Relaxed structures: MoB2

In MoB2, every B atom was replaced by C or Al. Each began in the structure of MoB2, and the atoms and the lattice relaxed within its symmetry.

MoAl2 (P6/mmm), relaxed in r2SCAN+SOC:
{"group": "P6/mmm", "cell": {"a": 4.388, "c": 2.692}, "sites": [["Al", "2d", "1/3", "2/3", 0.5], ["Mo", "1a", 0, 0, 0]]}

MoC2 (P6/mmm), held on the lattice of MoB2, relaxed in r2SCAN+SOC:
{"group": "P6/mmm", "cell": {"a": 3.019, "c": 3.319}, "sites": [["C", "2d", "1/3", "2/3", 0.5], ["Mo", "1a", 0, 0, 0]]}
